Relaxed structures: TiSnS2Se2

In a sheet of TiSnS2Se2, every Sn atom was replaced by Zr, Mo or Hf. Each began in the structure of TiSnS2Se2, and the atoms and the in-plane lattice relaxed within its symmetry.

A sheet of TiSnS2Se2, relaxed in PBE (GPAW):
6
Lattice="6.4976 0 0 0 3.579 0 0 0 16.2119" pbc="T T F"
Se 5.311 1.789 6.482
S 2.255 0 6.74
Sn 0 0 8.106
Ti 3.249 1.789 8.106
S 4.243 0 9.471
Se 1.187 1.789 9.73

A sheet of TiZrS2Se2, relaxed in PBE (GPAW):
6
Lattice="6.2539 0 0 0 3.5969 0 0 0 16.3056" pbc="T T F"
Se 5.135 1.798 6.517
S 2.152 0 6.78
Zr 0 0 8.153
Ti 3.127 1.798 8.153
S 4.102 0 9.525
Se 1.119 1.798 9.789

A sheet of TiZrS2Se2, relaxed in PBEsol (Quantum ESPRESSO):
6
Lattice="6.1534 0 0 0 3.537 0 0 0 16.3056" pbc="T T F"
Se 5.046 1.768 6.519
S 2.123 0 6.78
Zr 0 0 8.153
Ti 3.077 1.768 8.153
S 4.03 0 9.526
Se 1.108 1.768 9.786

A sheet of TiZrS2Se2, relaxed in r2SCAN (VASP):
6
Lattice="6.2779 0 0 0 3.6195 0 0 0 16.3056" pbc="T T F"
Se 5.153 1.81 6.545
S 2.163 0 6.797
Zr 0 0 8.153
Ti 3.139 1.81 8.153
S 4.115 0 9.508
Se 1.125 1.81 9.76

A sheet of TiMoS2Se2, unstable to distortion according to a learned potential, relaxed in PBE (GPAW):
6
Lattice="5.7908 0 0 0 3.353 0 0 0 16.2611" pbc="T T F"
Se 4.822 1.677 6.451
S 1.943 0 6.67
Mo 0 0 8.131
Ti 2.895 1.677 8.131
S 3.848 0 9.591
Se 0.969 1.677 9.81

A sheet of TiMoS2Se2, unstable to distortion according to a learned potential, relaxed in PBEsol (Quantum ESPRESSO):
6
Lattice="5.6777 0 0 0 3.2921 0 0 0 16.2611" pbc="T T F"
Se 4.722 1.646 6.455
S 1.908 0 6.667
Mo 0 0 8.131
Ti 2.839 1.646 8.131
S 3.77 0 9.594
Se 0.956 1.646 9.806

A sheet of TiMoS2Se2, unstable to distortion according to a learned potential, relaxed in r2SCAN (VASP):
6
Lattice="5.8249 0 0 0 3.366 0 0 0 16.2611" pbc="T T F"
Se 4.851 1.683 6.476
S 1.951 0 6.694
Mo 0 0 8.131
Ti 2.912 1.683 8.131
S 3.874 0 9.567
Se 0.973 1.683 9.785

A sheet of TiHfS2Se2, relaxed in PBE (GPAW):
6
Lattice="6.2333 0 0 0 3.5914 0 0 0 16.2993" pbc="T T F"
Se 5.133 1.796 6.52
S 2.133 0 6.778
Hf 0 0 8.15
Ti 3.117 1.796 8.15
S 4.1 0 9.521
Se 1.1 1.796 9.779

A sheet of TiHfS2Se2, relaxed in r2SCAN (VASP):
6
Lattice="6.2303 0 0 0 3.6018 0 0 0 16.2993" pbc="T T F"
Se 5.137 1.801 6.552
S 2.127 0 6.796
Hf 0 0 8.15
Ti 3.115 1.801 8.15
S 4.103 0 9.504
Se 1.094 1.801 9.747
